Relaxed structures: MnVO4

A uniaxial stress strained MnVO4 along [100]. Positive strain is tensile. Indices refer to the conventional cell of the ordered crystal (Cmcm). The atoms and the rest of the lattice relaxed, so that the only stress is the imposed one.

MnVO4 (Cmcm), spin-polarized, unstable to distortion according to a learned potential, relaxed in LDA (VASP):
{"group": "Cmcm", "cell": {"a": 5.484, "b": 8.149, "c": 5.64}, "sites": [["Mn", "4a", 0, 0, 0], ["O", "8f", 0, 0.2269, 0.5211], ["O", "8g", 0.2326, 0.0167, 0.25], ["V", "4c", 0, 0.3552, 0.75]]}

MnVO4 (Cmcm), -3% uniaxial strain along [100], spin-polarized, relaxed in LDA (VASP):
{"group": "Cmcm", "cell": {"a": 5.32, "b": 8.286, "c": 5.698}, "sites": [["Mn", "4a", 0, 0, 0], ["O", "8f", 0, 0.2229, 0.5228], ["O", "8g", 0.2347, 0.018, 0.25], ["V", "4c", 0, 0.3489, 0.75]]}

MnVO4 (Cmcm), -1.5% uniaxial strain along [100], spin-polarized, relaxed in LDA (VASP):
{"group": "Cmcm", "cell": {"a": 5.402, "b": 8.217, "c": 5.668}, "sites": [["Mn", "4a", 0, 0, 0], ["O", "8f", 0, 0.2249, 0.5219], ["O", "8g", 0.2337, 0.0173, 0.25], ["V", "4c", 0, 0.352, 0.75]]}

MnVO4 (Cmcm), +1.5% uniaxial strain along [100], spin-polarized, relaxed in LDA (VASP):
{"group": "Cmcm", "cell": {"a": 5.567, "b": 8.077, "c": 5.616}, "sites": [["Mn", "4a", 0, 0, 0], ["O", "8f", 0, 0.2291, 0.5203], ["O", "8g", 0.2314, 0.0162, 0.25], ["V", "4c", 0, 0.3584, 0.75]]}

MnVO4 (Cmcm), +3% uniaxial strain along [100], spin-polarized, relaxed in LDA (VASP):
{"group": "Cmcm", "cell": {"a": 5.649, "b": 8.002, "c": 5.595}, "sites": [["Mn", "4a", 0, 0, 0], ["O", "8f", 0, 0.2313, 0.5196], ["O", "8g", 0.2302, 0.0156, 0.25], ["V", "4c", 0, 0.3619, 0.75]]}

MnVO4 (Cmcm), +3% uniaxial strain along [100], other dimensions held, spin-polarized, relaxed in LDA (VASP):
{"group": "Cmcm", "cell": {"a": 5.649, "b": 8.149, "c": 5.641}, "sites": [["Mn", "4a", 0, 0, 0], ["O", "8f", 0, 0.2277, 0.5238], ["O", "8g", 0.23, 0.0196, 0.25], ["V", "4c", 0, 0.3582, 0.75]]}
